Relaxed structures: Ru2CoCuAl4

The outermost plane of Al on both faces of a (110) film of Ru2CoCuAl4 was replaced by Ni, Ag or Ir. The film has 32 atoms in its cell. They relaxed, at the in-plane lattice that an earlier step gave it.

A (110) film of Ru2CoCuAl4, about 8 Å thick, spin-polarized, relaxed in PBEsol:
32
Lattice="11.4339 0 0 0 4.2117 0 0 0 19.3177" pbc="T T F"
Cu 10.095 0 6.442
Al 8.594 2.106 6.423
Ru 4.216 0 6.543
Ru 7.211 0 6.455
Al 0.083 2.106 6.476
Al 2.766 2.106 6.547
Al 5.704 2.106 6.511
Co 1.349 0 6.677
Al 8.554 0 8.526
Al 0.068 0 8.597
Al 2.797 0 8.63
Al 5.731 0 8.591
Ru 4.234 2.106 8.631
Ru 7.264 2.106 8.617
Co 1.32 2.106 8.657
Cu 10.051 2.106 8.665
Co 1.32 0 10.66
Ru 4.234 0 10.686
Ru 7.264 0 10.701
Cu 10.051 0 10.652
Al 0.068 2.106 10.721
Al 2.797 2.106 10.688
Al 5.731 2.106 10.727
Al 8.554 2.106 10.792
Co 1.349 2.106 12.64
Al 0.083 0 12.841
Al 2.766 0 12.771
Al 5.704 0 12.807
Ru 4.216 2.106 12.774
Al 8.594 0 12.895
Ru 7.211 2.106 12.863
Cu 10.095 2.106 12.876

A (110) film of Ru2CoCuAl4, about 8 Å thick, spin-polarized, relaxed in r2SCAN (doubtful):
32
Lattice="11.4339 0 0 0 4.2117 0 0 0 19.3177" pbc="T T F"
Ru 7.212 0 6.429
Cu 10.071 0 6.39
Al 8.584 2.106 6.446
Ru 4.213 0 6.46
Al 0.053 2.106 6.53
Al 5.701 2.106 6.538
Co 1.369 0 6.561
Al 2.801 2.106 6.584
Al 8.547 0 8.499
Al 0.084 0 8.552
Al 2.814 0 8.583
Al 5.716 0 8.55
Ru 4.234 2.106 8.646
Ru 7.262 2.106 8.625
Co 1.321 2.106 8.67
Cu 10.057 2.106 8.719
Co 1.321 0 10.648
Cu 10.057 0 10.599
Ru 4.234 0 10.672
Ru 7.262 0 10.693
Al 2.814 2.106 10.734
Al 0.084 2.106 10.766
Al 5.716 2.106 10.768
Al 8.547 2.106 10.819
Al 2.801 0 12.734
Al 0.053 0 12.788
Al 5.701 0 12.779
Co 1.369 2.106 12.756
Al 8.584 0 12.872
Ru 4.213 2.106 12.858
Ru 7.212 2.106 12.889
Cu 10.071 2.106 12.928

A (110) film of Ru2CoCuAl4, about 8 Å thick, with Ni for the outermost Al, spin-polarized, relaxed in PBEsol:
32
Lattice="11.4339 0 0 0 4.2117 0 0 0 19.4709" pbc="T T F"
Cu 10.06 0 6.633
Ni 5.791 2.106 6.638
Co 1.463 0 6.723
Ru 4.215 0 6.735
Ru 7.127 0 6.682
Ni 2.629 2.106 6.715
Ni 8.652 2.106 6.718
Ni 0.075 2.106 6.792
Al 0.079 0 8.637
Al 8.572 0 8.649
Ru 4.25 2.106 8.584
Al 2.807 0 8.747
Al 5.698 0 8.72
Co 1.395 2.106 8.746
Ru 7.169 2.106 8.667
Cu 10.057 2.106 8.77
Co 1.395 0 10.725
Cu 10.057 0 10.7
Al 2.807 2.106 10.724
Ru 7.169 0 10.804
Al 0.079 2.106 10.834
Al 5.698 2.106 10.751
Al 8.572 2.106 10.822
Ru 4.25 0 10.887
Ni 0.075 0 12.679
Co 1.463 2.106 12.748
Ru 4.215 2.106 12.736
Ni 2.629 0 12.756
Ni 5.791 0 12.833
Ni 8.652 0 12.753
Ru 7.127 2.106 12.789
Cu 10.06 2.106 12.838

A (110) film of Ru2CoCuAl4, about 8 Å thick, with Ni for the outermost Al, spin-polarized, relaxed in r2SCAN (doubtful):
32
Lattice="11.4339 0 0 0 4.2117 0 0 0 19.4709" pbc="T T F"
Co 1.398 0 6.633
Ru 4.24 0 6.648
Ru 7.2 0 6.64
Cu 10.058 0 6.622
Ni 5.677 2.106 6.608
Ni 2.723 2.106 6.668
Ni 8.686 2.106 6.66
Ni 0.048 2.106 6.781
Ru 4.243 2.106 8.629
Ru 7.183 2.106 8.634
Al 0.061 0 8.664
Al 2.832 0 8.713
Al 5.709 0 8.708
Al 8.552 0 8.671
Co 1.392 2.106 8.71
Cu 10.034 2.106 8.761
Cu 10.034 0 10.709
Co 1.392 0 10.761
Ru 4.243 0 10.842
Ru 7.183 0 10.837
Al 0.061 2.106 10.807
Al 2.832 2.106 10.758
Al 5.709 2.106 10.763
Al 8.552 2.106 10.8
Ni 0.048 0 12.689
Ni 2.723 0 12.803
Ni 8.686 0 12.811
Co 1.398 2.106 12.837
Ru 4.24 2.106 12.822
Ru 7.2 2.106 12.831
Cu 10.058 2.106 12.849
Ni 5.677 0 12.863

A (110) film of Ru2CoCuAl4, about 8 Å thick, with Ag for the outermost Al, spin-polarized, relaxed in PBEsol:
32
Lattice="11.4339 0 0 0 4.2117 0 0 0 19.4709" pbc="T T F"
Ag 5.681 2.106 5.575
Ag 0.028 2.106 6.046
Ag 2.833 2.106 6.112
Ag 8.569 2.106 6.064
Cu 10.079 0 6.808
Ru 4.48 0 6.911
Ru 6.899 0 6.854
Co 1.399 0 6.975
Cu 10.081 2.106 8.331
Co 1.352 2.106 8.35
Ru 4.24 2.106 8.455
Ru 7.22 2.106 8.464
Al 0.049 0 8.919
Al 2.778 0 8.912
Al 8.615 0 8.853
Al 5.734 0 8.986
Al 5.734 2.106 10.485
Al 0.049 2.106 10.551
Al 2.778 2.106 10.559
Al 8.615 2.106 10.617
Ru 4.24 0 11.016
Ru 7.22 0 11.007
Co 1.352 0 11.121
Cu 10.081 0 11.14
Co 1.399 2.106 12.496
Ru 4.48 2.106 12.559
Ru 6.899 2.106 12.617
Cu 10.079 2.106 12.663
Ag 0.028 0 13.425
Ag 2.833 0 13.358
Ag 8.569 0 13.406
Ag 5.681 0 13.896

A (110) film of Ru2CoCuAl4, about 8 Å thick, with Ag for the outermost Al, spin-polarized, relaxed in r2SCAN (doubtful):
32
Lattice="11.4339 0 0 0 4.2117 0 0 0 19.4709" pbc="T T F"
Ag 5.726 2.106 5.476
Ag 11.427 2.106 5.827
Ag 2.859 2.106 5.888
Ag 8.589 2.106 6.013
Co 1.406 0 6.817
Ru 4.458 0 6.827
Ru 6.932 0 6.838
Cu 10.094 0 6.784
Co 1.342 2.106 8.165
Cu 10.121 2.106 8.311
Ru 4.14 2.106 8.478
Ru 7.244 2.106 8.505
Al 8.636 0 8.842
Al 0.038 0 8.908
Al 2.768 0 8.863
Al 5.692 0 8.962
Al 5.692 2.106 10.509
Al 0.038 2.106 10.563
Al 2.768 2.106 10.608
Al 8.636 2.106 10.629
Ru 4.14 0 10.993
Ru 7.244 0 10.966
Cu 10.121 0 11.16
Co 1.342 0 11.306
Ru 4.458 2.106 12.643
Ru 6.932 2.106 12.633
Co 1.406 2.106 12.654
Cu 10.094 2.106 12.687
Ag 8.589 0 13.458
Ag 2.859 0 13.583
Ag 11.427 0 13.644
Ag 5.726 0 13.995

A (110) film of Ru2CoCuAl4, about 8 Å thick, with Ir for the outermost Al, spin-polarized, relaxed in PBEsol:
32
Lattice="11.4339 0 0 0 4.2117 0 0 0 19.4709" pbc="T T F"
Cu 10.08 0 6.251
Co 1.441 0 6.427
Ru 7.073 0 6.403
Ru 4.148 0 6.568
Ir 5.894 2.106 6.614
Ir 2.583 2.106 6.707
Ir 8.73 2.106 6.776
Ir 11.422 2.106 6.806
Al 0.074 0 8.43
Al 8.632 0 8.385
Al 2.794 0 8.601
Al 5.679 0 8.554
Ru 4.267 2.106 8.662
Ru 7.168 2.106 8.845
Co 1.436 2.106 8.899
Cu 10.051 2.106 9.013
Cu 10.051 0 10.458
Co 1.436 0 10.572
Ru 7.168 0 10.626
Ru 4.267 0 10.809
Al 2.794 2.106 10.87
Al 5.679 2.106 10.917
Al 0.074 2.106 11.041
Al 8.632 2.106 11.086
Ir 8.73 0 12.695
Ir 11.422 0 12.665
Ir 2.583 0 12.764
Ir 5.894 0 12.857
Ru 4.148 2.106 12.903
Co 1.441 2.106 13.044
Ru 7.073 2.106 13.068
Cu 10.08 2.106 13.22

A (110) film of Ru2CoCuAl4, about 8 Å thick, with Ir for the outermost Al, spin-polarized, relaxed in r2SCAN (doubtful):
32
Lattice="11.4339 0 0 0 4.2117 0 0 0 19.4709" pbc="T T F"
Cu 10.07 0 6.237
Co 1.331 0 6.411
Ru 7.084 0 6.409
Ru 4.158 0 6.568
Ir 2.673 2.106 6.628
Ir 5.889 2.106 6.574
Ir 8.736 2.106 6.739
Ir 11.408 2.106 6.787
Al 8.621 0 8.391
Al 0.054 0 8.506
Al 2.824 0 8.63
Al 5.698 0 8.573
Ru 4.292 2.106 8.649
Co 1.453 2.106 8.815
Ru 7.178 2.106 8.808
Cu 10.003 2.106 8.993
Cu 10.003 0 10.478
Co 1.453 0 10.656
Ru 7.178 0 10.663
Ru 4.292 0 10.821
Al 2.824 2.106 10.84
Al 5.698 2.106 10.898
Al 0.054 2.106 10.964
Al 8.621 2.106 11.08
Ir 8.736 0 12.732
Ir 11.408 0 12.684
Ir 2.673 0 12.843
Ir 5.889 0 12.897
Ru 4.158 2.106 12.903
Co 1.331 2.106 13.06
Ru 7.084 2.106 13.062
Cu 10.07 2.106 13.234
